Relaxed structures: HfSnO4

Hydrostatic pressure was applied to HfSnO4. The atoms and the lattice relaxed at each pressure.

HfSnO4 (Cmmm), at 3 GPa, relaxed in r2SCAN (VASP):
{"group": "Cmmm", "cell": {"a": 6.732, "b": 6.784, "c": 3.189}, "sites": [["Hf", "2c", 0, 0.5, 0.5], ["O", "4g", 0.195, 0.5, 0], ["O", "4j", 0, 0.1949, 0.5], ["Sn", "2a", 0, 0, 0]]}

HfSnO4 (Cmmm), at 3 GPa, relaxed in PBEsol (VASP):
{"group": "Cmmm", "cell": {"a": 6.735, "b": 6.788, "c": 3.186}, "sites": [["Hf", "2c", 0, 0.5, 0.5], ["O", "4g", 0.1944, 0.5, 0], ["O", "4j", 0, 0.1953, 0.5], ["Sn", "2a", 0, 0, 0]]}

HfSnO4 (Cmmm), at 3 GPa, relaxed in TM (VASP):
{"group": "Cmmm", "cell": {"a": 6.749, "b": 6.8, "c": 3.201}, "sites": [["Hf", "2c", 0, 0.5, 0.5], ["O", "4g", 0.1946, 0.5, 0], ["O", "4j", 0, 0.1953, 0.5], ["Sn", "2a", 0, 0, 0]]}

HfSnO4 (Cmmm), at 3 GPa, relaxed in HSE06 (VASP):
{"group": "Cmmm", "cell": {"a": 6.723, "b": 6.774, "c": 3.182}, "sites": [["Hf", "2c", 0, 0.5, 0.5], ["O", "4g", 0.1951, 0.5, 0], ["O", "4j", 0, 0.1943, 0.5], ["Sn", "2a", 0, 0, 0]]}

HfSnO4 (Cmmm), at 6 GPa, relaxed in r2SCAN (VASP):
{"group": "Cmmm", "cell": {"a": 6.698, "b": 6.751, "c": 3.18}, "sites": [["Hf", "2c", 0, 0.5, 0.5], ["O", "4g", 0.1953, 0.5, 0], ["O", "4j", 0, 0.1949, 0.5], ["Sn", "2a", 0, 0, 0]]}

HfSnO4 (Cmmm), at 6 GPa, relaxed in PBEsol (VASP):
{"group": "Cmmm", "cell": {"a": 6.699, "b": 6.753, "c": 3.177}, "sites": [["Hf", "2c", 0, 0.5, 0.5], ["O", "4g", 0.1947, 0.5, 0], ["O", "4j", 0, 0.1954, 0.5], ["Sn", "2a", 0, 0, 0]]}

HfSnO4 (Cmmm), at 6 GPa, relaxed in TM (VASP):
{"group": "Cmmm", "cell": {"a": 6.715, "b": 6.767, "c": 3.192}, "sites": [["Hf", "2c", 0, 0.5, 0.5], ["O", "4g", 0.1949, 0.5, 0], ["O", "4j", 0, 0.1954, 0.5], ["Sn", "2a", 0, 0, 0]]}

HfSnO4 (Cmmm), at 6 GPa, relaxed in HSE06 (VASP):
{"group": "Cmmm", "cell": {"a": 6.689, "b": 6.741, "c": 3.174}, "sites": [["Hf", "2c", 0, 0.5, 0.5], ["O", "4g", 0.1954, 0.5, 0], ["O", "4j", 0, 0.1944, 0.5], ["Sn", "2a", 0, 0, 0]]}

HfSnO4 (Cmmm), at 9 GPa, relaxed in r2SCAN (VASP):
{"group": "Cmmm", "cell": {"a": 6.667, "b": 6.72, "c": 3.172}, "sites": [["Hf", "2c", 0, 0.5, 0.5], ["O", "4g", 0.1955, 0.5, 0], ["O", "4j", 0, 0.195, 0.5], ["Sn", "2a", 0, 0, 0]]}

HfSnO4 (Cmmm), at 9 GPa, relaxed in PBEsol (VASP):
{"group": "Cmmm", "cell": {"a": 6.665, "b": 6.721, "c": 3.169}, "sites": [["Hf", "2c", 0, 0.5, 0.5], ["O", "4g", 0.1949, 0.5, 0], ["O", "4j", 0, 0.1954, 0.5], ["Sn", "2a", 0, 0, 0]]}

HfSnO4 (Cmmm), at 9 GPa, relaxed in TM (VASP):
{"group": "Cmmm", "cell": {"a": 6.681, "b": 6.736, "c": 3.183}, "sites": [["Hf", "2c", 0, 0.5, 0.5], ["O", "4g", 0.1951, 0.5, 0], ["O", "4j", 0, 0.1954, 0.5], ["Sn", "2a", 0, 0, 0]]}

HfSnO4 (Cmmm), at 9 GPa, relaxed in HSE06 (VASP):
{"group": "Cmmm", "cell": {"a": 6.657, "b": 6.71, "c": 3.166}, "sites": [["Hf", "2c", 0, 0.5, 0.5], ["O", "4g", 0.1956, 0.5, 0], ["O", "4j", 0, 0.1944, 0.5], ["Sn", "2a", 0, 0, 0]]}
